Relaxed structures from a DFT study of interstitial Mo in ZrO2 (P42/nmc)

They can include metastable forms and reference structures, such as a clean host or a free molecule. Learned potentials proposed many of the starting structures, and made any amorphous part.

A periodic cell (MoO40Zr20, charge +4), relaxed in r2SCAN:
61
Lattice="3.6008 7.2017 -5.2272 3.6008 7.2017 5.2272 7.2017 -3.6008 -5.2272" pbc="T T T"
O 9.893 2.717 -7.993
O 8.081 4.498 -7.634
Zr 6.295 4.457 -6.551
Zr 9.862 4.506 -6.532
O 6.306 2.675 -5.447
O 9.901 2.725 -5.445
O 9.934 6.274 -5.425
O 6.311 6.645 -5.431
O 13.522 9.83 -5.446
O 8.12 0.912 -5.087
O 4.636 4.493 -5.074
O 8.087 4.488 -5.088
O 11.632 8.142 -5.012
O 8.248 8.107 -4.789
Zr 7.944 -0.766 -3.916
Zr 4.589 2.726 -3.936
Zr 8.104 2.698 -3.946
Zr 4.375 6.145 -3.935
Zr 8.263 6.166 -3.916
Zr 11.681 6.386 -3.917
Mo 6.304 8.103 -3.925
Zr 11.707 9.9 -3.905
Zr 8.233 10.057 -3.936
O 6.32 6.162 -3.056
O 6.287 10.045 -3.063
O 2.712 2.693 -2.885
O 6.295 -1.03 -2.775
O 9.863 2.623 -2.841
O 6.344 2.777 -2.843
O 9.914 6.43 -2.776
O 9.917 9.887 -2.768
O 4.606 0.905 -2.424
O 8.03 0.889 -2.406
O 4.48 4.478 -2.426
O 8.179 4.512 -2.407
O 4.847 8.088 -2.418
O 7.767 8.122 -2.416
O 11.727 8.106 -2.407
O 8.127 11.726 -2.426
Zr 2.705 0.9 -1.72
Zr 6.332 4.487 -1.392
Zr 6.276 11.714 -1.39
Zr 2.709 4.542 -1.323
Zr 9.94 8.096 -1.307
Zr 6.315 0.922 -1.233
Zr 9.894 4.477 -1.23
Zr 6.305 8.099 -0.902
O 2.697 2.358 -0.208
O 6.289 2.771 -0.22
O 6.311 6.196 -0.197
O 9.875 6.327 -0.198
O 6.298 10.003 -0.201
O 4.37 4.509 0.152
O 8.178 4.457 0.216
O 4.513 8.108 0.262
O 8.094 8.091 0.263
O 0.758 0.893 0.437
Zr 8.127 6.212 1.311
Zr 4.418 6.273 1.294
O 6.294 6.306 2.346
O 4.402 8.097 2.804

A periodic cell (MoO40Zr20, charge +4, atomic moments summing to 1.8 μB), relaxed in r2SCAN:
61
Lattice="3.6008 7.2017 -5.2272 3.6008 7.2017 5.2272 7.2017 -3.6008 -5.2272" pbc="T T T"
O 9.842 2.702 -8.021
O 8.089 4.541 -7.625
Zr 9.929 4.493 -6.584
Zr 6.311 4.545 -6.498
O 6.26 2.699 -5.457
O 9.924 2.725 -5.457
O 9.875 6.309 -5.447
O 6.308 6.419 -5.44
O 13.558 9.907 -5.439
O 8.105 0.958 -5.056
O 4.516 4.466 -5.051
O 8.079 4.462 -5.06
O 11.666 8.163 -5.028
O 8.041 8.117 -4.888
Zr 8.09 2.711 -3.954
Zr 7.892 -0.718 -3.939
Zr 4.566 2.678 -3.923
Zr 4.318 6.11 -3.913
Zr 8.293 6.137 -3.943
Zr 11.727 6.394 -3.925
Mo 6.295 8.111 -3.924
Zr 11.687 9.916 -3.895
Zr 8.255 10.122 -3.919
O 6.294 6.366 -2.957
O 2.709 2.703 -2.861
O 6.286 9.848 -2.947
O 6.243 -0.9 -2.807
O 6.339 2.726 -2.823
O 9.842 2.698 -2.823
O 9.941 6.322 -2.807
O 9.932 9.921 -2.795
O 8.088 0.849 -2.412
O 4.541 0.939 -2.4
O 4.49 4.524 -2.413
O 8.096 4.576 -2.414
O 4.589 8.1 -2.413
O 7.99 8.115 -2.405
O 11.69 8.086 -2.394
O 8.088 11.705 -2.414
Zr 2.689 0.914 -1.562
Zr 9.849 8.132 -1.356
Zr 6.324 0.907 -1.315
Zr 2.667 4.481 -1.272
Zr 6.281 4.486 -1.314
Zr 9.856 4.523 -1.317
Zr 6.3 11.751 -1.311
Zr 6.291 8.121 -1.056
O 2.691 2.61 -0.205
O 6.225 2.726 -0.212
O 6.311 6.262 -0.222
O 9.911 6.318 -0.217
O 6.273 9.974 -0.216
O 8.112 4.467 0.197
O 4.469 4.567 0.176
O 4.508 8.142 0.243
O 8.071 8.09 0.246
O 0.951 0.908 0.331
Zr 8.054 6.236 1.302
Zr 4.414 6.354 1.303
O 6.269 6.325 2.363
O 4.439 8.089 2.826

A periodic cell (MoO40Zr20, charge +2), relaxed in r2SCAN:
61
Lattice="3.6008 7.2017 -5.2272 3.6008 7.2017 5.2272 7.2017 -3.6008 -5.2272" pbc="T T T"
O 9.862 2.709 -8.048
O 8.089 4.528 -7.602
Zr 9.917 4.488 -6.584
Zr 6.315 4.514 -6.493
O 6.278 2.685 -5.478
O 9.933 2.713 -5.478
O 9.906 6.274 -5.456
O 13.523 9.868 -5.464
O 6.313 6.378 -5.382
O 8.113 0.94 -5.03
O 4.528 4.462 -5.032
O 8.098 4.458 -5.032
O 8.132 8.103 -4.997
O 11.662 8.118 -4.994
Zr 7.973 -0.786 -3.926
Zr 4.539 2.675 -3.929
Zr 8.104 2.699 -3.926
Zr 4.385 6.17 -3.924
Zr 8.236 6.182 -3.927
Zr 11.73 6.337 -3.921
Mo 6.304 8.101 -3.926
Zr 11.704 9.901 -3.926
Zr 8.221 10.031 -3.924
O 6.32 2.742 -2.857
O 9.888 2.656 -2.857
O 6.307 6.273 -2.856
O 6.264 -0.926 -2.819
O 2.711 2.673 -2.831
O 9.943 6.325 -2.819
O 6.3 9.926 -2.849
O 9.945 9.892 -2.82
O 4.581 8.095 -2.471
O 8.025 8.107 -2.468
O 4.542 0.918 -2.424
O 8.068 0.882 -2.387
O 4.476 4.501 -2.396
O 8.141 4.518 -2.387
O 11.719 8.074 -2.373
O 8.132 11.701 -2.396
Zr 2.701 0.899 -1.476
Zr 9.891 8.111 -1.359
Zr 6.293 0.899 -1.279
Zr 2.691 4.486 -1.268
Zr 6.302 4.513 -1.343
Zr 9.915 4.504 -1.283
Zr 6.305 11.695 -1.342
Zr 6.303 8.104 -1.149
O 2.7 2.622 -0.152
O 6.286 2.737 -0.237
O 6.322 6.264 -0.2
O 9.905 6.328 -0.227
O 6.285 9.941 -0.198
O 0.879 0.896 0.227
O 4.479 4.538 0.195
O 8.145 4.483 0.232
O 4.528 8.111 0.207
O 8.078 8.094 0.208
Zr 4.467 6.327 1.296
Zr 8.077 6.265 1.304
O 6.294 6.326 2.395
O 4.465 8.083 2.801

A periodic cell (MoO40Zr20, charge +6), relaxed in r2SCAN:
61
Lattice="3.6008 7.2017 -5.2272 3.6008 7.2017 5.2272 7.2017 -3.6008 -5.2272" pbc="T T T"
O 9.777 2.633 -7.945
O 8.088 4.509 -7.649
Zr 9.936 4.457 -6.562
Zr 6.299 4.566 -6.522
O 6.204 6.466 -5.571
O 6.252 2.721 -5.436
O 9.912 2.684 -5.409
O 9.884 6.335 -5.431
O 13.569 9.934 -5.369
O 8.04 0.992 -5.141
O 4.474 4.433 -5.056
O 8.096 4.482 -5.101
O 11.707 8.174 -5.093
O 7.872 8.095 -4.809
O 4.535 8.057 -4.711
Zr 7.88 -0.654 -4.033
Zr 8.102 2.738 -3.994
Zr 11.754 6.402 -3.967
Mo 6.213 7.991 -3.954
Zr 4.634 2.644 -3.926
Zr 8.393 6.11 -3.927
Zr 11.648 9.878 -3.865
Zr 8.264 10.102 -3.89
Zr 4.209 6.007 -3.846
O 6.309 6.328 -3.168
O 6.242 9.648 -3.085
O 2.741 2.686 -2.932
O 6.308 -0.987 -2.806
O 6.388 2.672 -2.781
O 9.808 2.709 -2.772
O 9.983 6.271 -2.784
O 9.904 9.889 -2.751
O 8.169 0.781 -2.499
O 8.053 4.593 -2.45
O 11.662 8.045 -2.45
O 4.602 0.884 -2.409
O 4.509 4.483 -2.406
O 7.956 8.002 -2.371
O 8.04 11.658 -2.433
O 4.647 7.839 -2.303
Zr 2.717 0.896 -1.689
Zr 6.426 0.853 -1.408
Zr 9.813 4.493 -1.367
Zr 2.636 4.447 -1.294
Zr 9.835 8.121 -1.342
Zr 6.272 4.372 -1.243
Zr 6.312 11.804 -1.246
Zr 6.297 8.074 -0.982
O 2.51 2.545 -0.305
O 6.307 6.192 -0.252
O 6.234 9.957 -0.287
O 6.16 2.601 -0.164
O 9.9 6.261 -0.211
O 8.059 4.389 0.159
O 4.435 4.494 0.17
O 4.487 8.118 0.279
O 8.096 8.055 0.262
Zr 8.083 6.16 1.286
Zr 4.383 6.319 1.311
O 6.273 6.277 2.302
O 4.428 8.023 2.855

A periodic cell (MoO40Zr20, charge +3, atomic moments summing to 0.9 μB), relaxed in r2SCAN:
61
Lattice="3.6008 7.2017 -5.2272 3.6008 7.2017 5.2272 7.2017 -3.6008 -5.2272" pbc="T T T"
O 9.872 2.72 -8.038
O 8.088 4.522 -7.609
Zr 9.924 4.489 -6.584
Zr 6.316 4.519 -6.495
O 6.283 2.682 -5.47
O 9.927 2.718 -5.47
O 13.532 9.86 -5.457
O 9.912 6.273 -5.448
O 6.314 6.44 -5.421
O 8.125 0.931 -5.04
O 4.56 4.472 -5.039
O 8.083 4.468 -5.041
O 11.652 8.131 -5.003
O 8.134 8.106 -4.936
Zr 7.958 -0.773 -3.928
Zr 4.563 2.691 -3.928
Zr 8.104 2.699 -3.943
Zr 4.376 6.155 -3.924
Zr 8.249 6.172 -3.929
Zr 11.712 6.359 -3.924
Mo 6.303 8.101 -3.925
Zr 11.705 9.9 -3.909
Zr 8.232 10.047 -3.924
O 2.712 2.67 -2.86
O 6.309 6.272 -2.914
O 6.297 9.932 -2.915
O 6.275 -0.956 -2.813
O 9.873 2.647 -2.848
O 6.334 2.753 -2.848
O 9.932 6.357 -2.813
O 9.936 9.882 -2.811
O 4.565 0.918 -2.417
O 8.063 0.875 -2.394
O 4.477 4.493 -2.404
O 8.145 4.527 -2.394
O 4.643 8.093 -2.429
O 7.965 8.113 -2.429
O 11.723 8.081 -2.382
O 8.132 11.71 -2.404
Zr 2.703 0.899 -1.586
Zr 6.303 4.491 -1.355
Zr 9.885 8.113 -1.358
Zr 6.304 11.712 -1.356
Zr 6.314 0.899 -1.268
Zr 2.691 4.482 -1.267
Zr 9.896 4.501 -1.268
Zr 6.304 8.101 -1.037
O 2.693 2.56 -0.195
O 6.278 2.741 -0.23
O 6.321 6.239 -0.207
O 9.898 6.328 -0.221
O 6.287 9.964 -0.207
O 4.446 4.528 0.189
O 8.157 4.469 0.224
O 4.534 8.11 0.236
O 8.073 8.091 0.236
O 0.872 0.893 0.292
Zr 8.096 6.24 1.303
Zr 4.443 6.307 1.3
O 6.295 6.33 2.368
O 4.442 8.084 2.81

A periodic cell (MoO40Zr20, charge +5, atomic moments summing to 0.9 μB), relaxed in r2SCAN:
61
Lattice="3.6008 7.2017 -5.2272 3.6008 7.2017 5.2272 7.2017 -3.6008 -5.2272" pbc="T T T"
O 9.889 2.712 -7.981
O 8.083 4.493 -7.642
Zr 6.3 4.457 -6.55
Zr 9.864 4.503 -6.532
O 6.311 2.676 -5.439
O 9.898 2.724 -5.438
O 9.911 6.289 -5.416
O 6.314 6.65 -5.43
O 13.543 9.84 -5.43
O 8.116 0.915 -5.099
O 4.622 4.476 -5.088
O 8.09 4.484 -5.1
O 11.643 8.15 -5.027
O 8.206 8.114 -4.753
Zr 7.891 -0.731 -3.918
Zr 4.599 2.702 -3.93
Zr 8.104 2.699 -3.95
Zr 4.337 6.09 -3.935
Zr 8.315 6.129 -3.919
Zr 11.702 6.396 -3.922
Mo 6.304 8.101 -3.924
Zr 11.705 9.9 -3.902
Zr 8.272 10.112 -3.935
O 6.322 6.204 -3.091
O 6.285 10.004 -3.099
O 2.72 2.702 -2.879
O 6.278 -1.016 -2.763
O 9.855 2.636 -2.825
O 6.352 2.763 -2.826
O 9.928 6.417 -2.764
O 9.921 9.891 -2.755
O 4.601 0.91 -2.42
O 8.041 0.865 -2.421
O 4.494 4.498 -2.437
O 8.166 4.535 -2.421
O 4.851 8.091 -2.417
O 7.759 8.121 -2.414
O 11.727 8.109 -2.414
O 8.114 11.705 -2.436
Zr 2.702 0.899 -1.718
Zr 6.328 4.482 -1.377
Zr 6.28 11.721 -1.377
Zr 2.707 4.542 -1.32
Zr 9.943 8.098 -1.306
Zr 6.321 0.922 -1.247
Zr 9.887 4.478 -1.247
Zr 6.304 8.1 -0.904
O 2.697 2.352 -0.208
O 6.267 2.761 -0.205
O 6.314 6.201 -0.201
O 9.898 6.312 -0.189
O 6.295 10 -0.203
O 4.386 4.525 0.139
O 8.166 4.449 0.199
O 4.503 8.118 0.257
O 8.104 8.082 0.257
O 0.802 0.887 0.472
Zr 8.104 6.203 1.305
Zr 4.407 6.297 1.299
O 6.285 6.297 2.351
O 4.405 8.092 2.807

A periodic cell (MoO40Zr20, charge +5, atomic moments summing to 0.9 μB), relaxed in r2SCAN:
61
Lattice="3.6008 7.2017 -5.2272 3.6008 7.2017 5.2272 7.2017 -3.6008 -5.2272" pbc="T T T"
O 9.802 2.632 -7.995
O 8.088 4.511 -7.642
Zr 9.935 4.43 -6.588
Zr 6.271 4.536 -6.53
O 6.243 2.705 -5.457
O 6.057 6.408 -5.523
O 9.918 2.686 -5.429
O 9.918 6.291 -5.441
O 13.591 9.923 -5.405
O 8.06 0.991 -5.137
O 4.455 4.407 -5.055
O 8.077 4.463 -5.099
O 11.696 8.161 -5.074
O 7.896 7.964 -4.897
Zr 7.859 -0.638 -4.018
Zr 8.101 2.724 -3.958
Zr 4.591 2.642 -3.935
Zr 4.297 6.058 -3.894
Zr 8.383 6.075 -3.937
Zr 11.76 6.381 -3.945
Mo 6.229 8.028 -3.935
Zr 11.668 9.878 -3.871
Zr 8.213 10.054 -3.916
O 6.403 6.334 -3.088
O 6.13 9.688 -2.987
O 2.74 2.678 -2.877
O 6.293 -0.974 -2.808
O 6.348 2.687 -2.81
O 9.845 2.69 -2.798
O 9.966 6.28 -2.786
O 9.913 9.897 -2.796
O 8.118 0.846 -2.475
O 4.576 0.863 -2.42
O 4.519 4.52 -2.413
O 8.093 4.53 -2.436
O 11.675 8.042 -2.433
O 7.97 8.156 -2.424
O 8.029 11.611 -2.433
O 4.618 7.787 -2.321
Zr 2.724 0.879 -1.611
Zr 6.379 0.846 -1.37
Zr 9.835 8.144 -1.364
Zr 6.28 4.389 -1.266
Zr 2.671 4.462 -1.303
Zr 9.851 4.499 -1.336
Zr 6.295 11.775 -1.258
Zr 6.284 8.083 -1.027
O 6.331 6.206 -0.251
O 2.683 2.576 -0.229
O 6.139 2.609 -0.195
O 9.864 6.297 -0.222
O 6.229 9.944 -0.246
O 8.069 4.393 0.171
O 4.468 4.517 0.177
O 8.071 8.062 0.241
O 4.515 8.103 0.28
O 0.913 0.966 0.466
Zr 8.063 6.175 1.282
Zr 4.407 6.311 1.303
O 6.265 6.27 2.335
O 4.449 8.057 2.862

A periodic cell (MoO96Zr48, charge +4), relaxed in r2SCAN:
145
Lattice="0 -7.2017 10.4544 7.2017 -10.8025 0 7.2017 10.8025 0" pbc="T T T"
O 8.177 -6.263 0.195
O 4.423 -2.737 0.184
O 4.415 4.541 0.197
O 8.098 4.477 0.25
O 8.192 8.064 0.186
O 4.506 -6.326 0.251
O 8.093 -2.678 0.27
O 11.708 -2.68 0.267
O 8.061 0.903 0.257
O 11.741 0.896 0.257
O 7.968 -9.903 0.464
O 4.633 0.904 0.464
Zr 7.956 -7.94 1.303
Zr 4.504 -4.542 1.293
Zr 8.1 -4.457 1.301
Zr 11.701 -4.458 1.305
Zr 0.756 -1.064 1.295
Zr 4.643 -1.062 1.297
Zr 8.121 -0.891 1.319
Zr 11.68 -0.895 1.321
Mo 2.699 0.902 1.311
Zr 8.121 2.694 1.319
Zr 11.683 2.691 1.318
Zr 4.644 2.864 1.302
Zr 8.1 6.26 1.296
O 9.901 -7.968 2.156
O 2.699 -1.029 2.158
O 2.702 -4.484 2.335
O 6.301 -4.502 2.35
O 6.301 6.299 2.348
O 6.28 -8.18 2.416
O 9.899 -4.514 2.361
O 9.901 -0.909 2.373
O 6.319 -0.819 2.413
O 13.482 -0.832 2.415
O 6.322 2.635 2.416
O 9.901 2.705 2.358
O 8.436 -9.902 2.85
O 0.872 -2.695 2.847
O 4.53 -2.689 2.847
O 4.164 0.905 2.849
O 4.506 -6.309 2.857
O 8.071 -6.314 2.864
O 8.095 -2.693 2.868
O 11.705 -2.698 2.868
O 8.117 0.902 2.874
O 11.686 0.897 2.875
O 4.527 4.493 2.864
O 8.099 4.5 2.857
Zr 6.259 -9.907 3.948
Zr 2.701 -6.328 3.923
Zr 6.282 -6.291 3.944
Zr 9.899 -6.234 3.901
Zr 2.702 -2.767 3.892
Zr 6.309 -2.705 3.942
Zr 9.9 -2.674 3.915
Zr 13.493 -2.703 3.942
Zr 6.341 0.893 3.948
Zr 9.901 0.901 3.913
Zr 6.32 4.511 3.942
Zr 2.701 0.898 4.33
O 2.699 -4.51 4.933
O 6.342 -11.704 4.986
O 6.326 -8.1 4.992
O 9.902 -8.012 5.021
O 6.289 -4.5 4.976
O 9.9 -4.481 4.964
O 13.515 -4.5 4.978
O 2.705 -0.986 5.035
O 6.26 -0.901 4.986
O 9.902 -0.882 4.994
O 6.279 2.703 4.99
O 9.901 2.669 4.966
O 4.582 -9.912 5.438
O 8.019 0.889 5.438
O 8.114 -9.899 5.532
O 4.496 -6.312 5.47
O 8.087 -6.27 5.489
O 11.717 -6.271 5.487
O 0.883 -2.718 5.461
O 4.519 -2.722 5.463
O 8.092 -2.689 5.475
O 11.709 -2.689 5.476
O 4.491 0.903 5.531
O 8.106 4.491 5.47
Zr 4.555 -8.125 6.506
Zr 0.843 -4.491 6.503
Zr 4.562 -4.496 6.505
Zr 8.115 -4.48 6.533
Zr 11.691 -4.481 6.532
Zr 8.104 -0.9 6.53
Zr 11.701 -0.901 6.529
Zr 8.041 2.681 6.504
Zr 8.081 -11.758 6.563
Zr 8.097 -8.043 6.564
Zr 11.708 -8.046 6.563
Zr 4.517 -0.96 6.561
O 2.699 -8.089 7.538
O 2.701 -4.507 7.533
O 9.901 -11.783 7.621
O 6.288 -11.713 7.593
O 6.322 -8.117 7.603
O 9.903 -8.105 7.609
O 6.337 -4.47 7.592
O 9.902 -4.516 7.593
O 13.469 -4.471 7.591
O 6.315 -0.911 7.591
O 9.903 -0.809 7.593
O 6.277 2.682 7.604
O 0.81 -6.302 8.046
O 4.589 -6.295 8.047
O 8.091 -13.521 8.074
O 4.507 -9.871 8.059
O 8.114 -9.941 8.112
O 8.1 -6.314 8.11
O 11.703 -6.314 8.108
O 4.511 -2.715 8.076
O 8.133 -2.667 8.085
O 11.674 -2.666 8.085
O 4.485 0.858 8.112
O 8.095 0.928 8.06
Zr 2.7 -6.298 8.741
Zr 6.276 -13.488 9.116
Zr 2.699 -9.983 9.095
Zr 6.315 -9.92 9.115
Zr 6.331 -2.683 9.114
Zr 2.701 -2.612 9.112
Zr 6.283 0.879 9.112
Zr 9.899 -9.872 9.156
Zr 6.347 -6.299 9.182
Zr 9.902 -6.308 9.152
Zr 13.456 -6.307 9.183
Zr 9.904 -2.739 9.162
O 6.32 -15.274 10.208
O 6.298 -11.704 10.199
O 9.898 -11.661 10.194
O 6.281 -8.132 10.21
O 9.898 -8.08 10.231
O 13.527 -8.139 10.211
O 2.702 -7.759 10.228
O 2.697 -4.838 10.228
O 6.278 -4.465 10.209
O 9.906 -4.528 10.219
O 6.304 -0.902 10.198
O 9.906 -0.943 10.168

A periodic cell (MoO96Zr48, charge +2), relaxed in r2SCAN:
145
Lattice="0 -7.2017 10.4544 7.2017 -10.8025 0 7.2017 10.8025 0" pbc="T T T"
O 8.12 -6.253 0.231
O 4.483 -2.748 0.229
O 4.483 4.55 0.231
O 8.121 8.056 0.23
O 4.504 -6.315 0.26
O 8.101 -2.684 0.259
O 11.703 -2.685 0.259
O 0.877 0.902 0.261
O 4.526 0.902 0.262
O 8.085 0.902 0.257
O 11.72 0.902 0.258
O 8.1 4.488 0.261
Zr 7.977 -7.97 1.308
Zr 4.501 -4.54 1.312
Zr 8.103 -4.46 1.31
Zr 11.702 -4.46 1.311
Zr 0.776 -1.029 1.306
Zr 4.626 -1.03 1.305
Zr 8.132 -0.89 1.302
Zr 11.673 -0.89 1.302
Mo 2.701 0.901 1.307
Zr 8.13 2.693 1.305
Zr 11.674 2.693 1.305
Zr 4.626 2.833 1.308
Zr 8.103 6.264 1.311
O 6.302 -4.501 2.348
O 6.301 6.302 2.348
O 6.253 -8.111 2.384
O 9.903 -8.079 2.354
O 2.701 -4.471 2.353
O 9.902 -4.528 2.353
O 2.701 -0.925 2.353
O 6.351 -0.889 2.382
O 9.902 -0.904 2.363
O 13.454 -0.889 2.382
O 6.35 2.692 2.384
O 9.902 2.705 2.361
O 8.175 -9.902 2.797
O 4.428 0.899 2.798
O 4.489 -6.282 2.872
O 8.082 -6.322 2.869
O 0.88 -2.679 2.867
O 4.521 -2.679 2.866
O 8.113 -2.718 2.876
O 11.693 -2.718 2.876
O 8.112 0.901 2.88
O 11.692 0.901 2.881
O 4.521 4.481 2.87
O 8.114 4.52 2.873
Zr 6.301 -9.903 3.907
Zr 2.7 -6.3 3.932
Zr 6.28 -6.297 3.937
Zr 9.902 -6.286 3.918
Zr 2.701 -2.714 3.919
Zr 6.318 -2.7 3.939
Zr 9.902 -2.7 3.927
Zr 13.487 -2.7 3.94
Zr 6.302 0.899 3.907
Zr 9.902 0.904 3.931
Zr 6.323 4.505 3.938
Zr 2.701 0.903 4.085
O 6.323 -11.693 4.962
O 6.316 -8.109 4.968
O 9.903 -8.065 5.007
O 2.701 -4.498 4.968
O 6.296 -4.499 4.973
O 9.902 -4.499 4.963
O 13.51 -4.5 4.973
O 2.701 -0.933 5.011
O 6.28 -0.891 4.961
O 9.903 -0.897 4.976
O 6.287 2.693 4.968
O 9.902 2.696 4.977
O 4.525 -9.904 5.478
O 8.126 -9.901 5.476
O 4.508 -6.305 5.477
O 8.096 -6.288 5.49
O 11.709 -6.288 5.49
O 0.894 -2.708 5.484
O 4.506 -2.708 5.484
O 8.093 -2.693 5.488
O 11.712 -2.693 5.489
O 4.477 0.901 5.476
O 8.078 0.899 5.478
O 8.096 4.498 5.477
Zr 8.106 -11.72 6.542
Zr 4.52 -8.109 6.526
Zr 8.104 -8.084 6.54
Zr 11.701 -8.085 6.54
Zr 0.881 -4.499 6.528
Zr 4.52 -4.499 6.528
Zr 8.105 -4.493 6.536
Zr 11.7 -4.494 6.536
Zr 4.497 -0.917 6.541
Zr 8.108 -0.893 6.534
Zr 11.697 -0.893 6.534
Zr 8.084 2.693 6.526
O 6.299 -11.704 7.577
O 9.903 -11.725 7.601
O 2.701 -8.08 7.59
O 6.311 -8.105 7.583
O 9.902 -8.097 7.593
O 2.701 -4.517 7.591
O 6.313 -4.492 7.586
O 9.902 -4.511 7.58
O 13.491 -4.492 7.586
O 6.305 -0.902 7.576
O 9.903 -0.869 7.586
O 6.293 2.698 7.583
O 8.107 -13.514 8.099
O 4.495 -9.882 8.098
O 8.106 -9.913 8.093
O 0.868 -6.298 8.06
O 4.533 -6.298 8.06
O 8.096 -6.306 8.108
O 11.708 -6.307 8.108
O 4.496 -2.711 8.099
O 8.112 -2.69 8.1
O 11.693 -2.69 8.1
O 4.497 0.89 8.094
O 8.109 0.92 8.098
Zr 2.7 -6.299 8.984
Zr 6.296 -13.486 9.128
Zr 6.305 -9.917 9.124
Zr 9.902 -9.899 9.141
Zr 6.305 -6.3 9.149
Zr 9.902 -6.305 9.142
Zr 13.499 -6.301 9.149
Zr 6.307 -2.683 9.128
Zr 9.902 -2.703 9.147
Zr 6.298 0.886 9.124
Zr 2.701 -9.907 9.163
Zr 2.701 -2.689 9.166
O 6.322 -15.286 10.204
O 6.303 -11.701 10.184
O 9.902 -11.685 10.19
O 6.281 -8.119 10.202
O 9.902 -8.093 10.205
O 13.524 -8.118 10.202
O 6.282 -4.483 10.204
O 9.903 -4.51 10.2
O 6.302 -0.898 10.184
O 9.902 -0.915 10.185
O 2.702 -8.026 10.27
O 2.702 -4.574 10.272

A periodic cell (MoO96Zr48, charge +6), relaxed in r2SCAN:
145
Lattice="0 -7.2017 10.4544 7.2017 -10.8025 0 7.2017 10.8025 0" pbc="T T T"
O 7.978 -5.995 0.134
O 7.996 7.82 0.143
O 8.085 0.904 0.21
O 11.782 0.906 0.229
O 8.027 4.402 0.24
O 4.535 -6.324 0.253
O 11.744 -2.675 0.269
O 4.212 -2.601 0.279
O 8.007 -2.6 0.266
O 4.213 4.414 0.296
O 4.046 0.902 0.406
O 7.824 -9.889 0.702
Zr 7.858 -7.643 1.189
Zr 0.641 -1.344 1.212
Zr 4.504 -4.506 1.256
Zr 11.708 -4.485 1.262
Zr 11.714 -0.884 1.3
Zr 8.215 -0.839 1.347
Mo 2.332 0.885 1.296
Zr 11.729 2.696 1.31
Zr 8.158 -4.307 1.389
Zr 4.729 -1.006 1.391
Zr 8.22 2.647 1.354
Zr 4.72 2.805 1.398
Zr 8.143 6.111 1.374
O 9.82 -8.246 2.086
O 2.643 -0.788 2.07
O 6.309 -4.392 2.338
O 6.305 6.179 2.348
O 6.306 -8.099 2.401
O 2.727 -4.49 2.396
O 9.94 -4.517 2.418
O 6.427 -0.873 2.424
O 9.97 -0.898 2.398
O 13.48 -0.913 2.404
O 6.421 2.667 2.417
O 9.974 2.7 2.389
O 8.137 -6.285 2.808
O 0.926 -2.713 2.81
O 4.553 -6.268 2.858
O 8.177 -2.678 2.89
O 11.748 -2.744 2.866
O 4.493 -2.539 2.887
O 4.451 0.903 2.878
O 8.187 0.904 2.861
O 11.766 0.907 2.868
O 4.489 4.319 2.903
O 8.173 4.471 2.877
O 8.347 -9.959 3.03
Zr 6.367 -9.901 3.913
Zr 2.775 -6.343 3.941
Zr 9.979 -2.628 3.932
Zr 9.987 0.918 3.941
Zr 6.314 -6.304 3.957
Zr 9.926 -6.149 3.999
Zr 2.719 -2.836 3.988
Zr 6.341 -2.696 3.963
Zr 13.512 -2.673 3.966
Zr 6.378 0.905 3.966
Zr 6.349 4.524 3.961
Zr 2.818 0.896 4.282
O 6.441 -11.679 4.974
O 6.43 -8.115 4.981
O 9.97 -8.013 4.969
O 2.776 -4.559 5.001
O 6.354 -4.504 4.978
O 13.55 -4.481 4.986
O 9.94 -4.406 5.026
O 2.792 -0.99 4.991
O 6.277 -0.884 4.998
O 9.95 -0.863 5.021
O 6.28 2.709 5
O 9.965 2.682 4.994
O 0.968 -2.735 5.446
O 8.077 0.914 5.449
O 4.614 -9.9 5.456
O 4.593 -6.333 5.47
O 8.18 -6.251 5.455
O 11.725 -6.221 5.482
O 4.565 -2.752 5.484
O 8.097 -2.654 5.481
O 11.787 -2.639 5.465
O 8.102 4.49 5.476
O 8.265 -9.906 5.585
O 4.524 0.904 5.569
Zr 8.117 -11.754 6.55
Zr 4.558 -8.131 6.522
Zr 8.161 -8.06 6.526
Zr 11.728 -8.027 6.538
Zr 0.845 -4.505 6.546
Zr 4.572 -4.52 6.523
Zr 8.158 -4.443 6.523
Zr 11.714 -4.434 6.541
Zr 8.111 -0.865 6.534
Zr 8.048 2.692 6.542
Zr 4.528 -0.96 6.565
Zr 11.697 -0.862 6.558
O 9.914 -11.797 7.624
O 6.318 -11.691 7.58
O 2.721 -8.054 7.555
O 6.372 -8.087 7.598
O 9.944 -8.106 7.607
O 2.726 -4.539 7.552
O 6.376 -4.508 7.606
O 9.935 -4.493 7.621
O 13.465 -4.468 7.608
O 6.333 -0.928 7.607
O 9.901 -0.791 7.62
O 6.269 2.705 7.615
O 8.085 -13.537 8.059
O 8.126 -9.923 8.136
O 4.5 -9.842 8.089
O 0.816 -6.286 8.063
O 4.597 -6.3 8.075
O 8.176 -6.306 8.054
O 11.713 -6.296 8.082
O 4.51 -2.75 8.108
O 8.137 -2.688 8.093
O 11.663 -2.63 8.062
O 4.484 0.827 8.104
O 8.081 0.952 8.064
Zr 2.718 -6.288 8.795
Zr 6.26 -13.384 9.09
Zr 2.686 -9.963 9.117
Zr 9.925 -9.87 9.141
Zr 6.331 -9.835 9.105
Zr 6.433 -6.297 9.052
Zr 9.941 -6.299 9.148
Zr 13.444 -6.3 9.127
Zr 6.335 -2.758 9.11
Zr 2.693 -2.629 9.12
Zr 6.262 0.793 9.098
Zr 9.916 -2.738 9.157
O 6.053 -11.57 10.14
O 2.176 -7.851 10.141
O 2.183 -4.712 10.133
O 6.356 -15.24 10.188
O 9.91 -11.626 10.229
O 13.555 -8.153 10.197
O 9.929 -8.079 10.244
O 6.11 -8.007 10.234
O 6.098 -4.586 10.23
O 9.93 -4.524 10.245
O 6.087 -1.026 10.167
O 9.907 -0.968 10.212
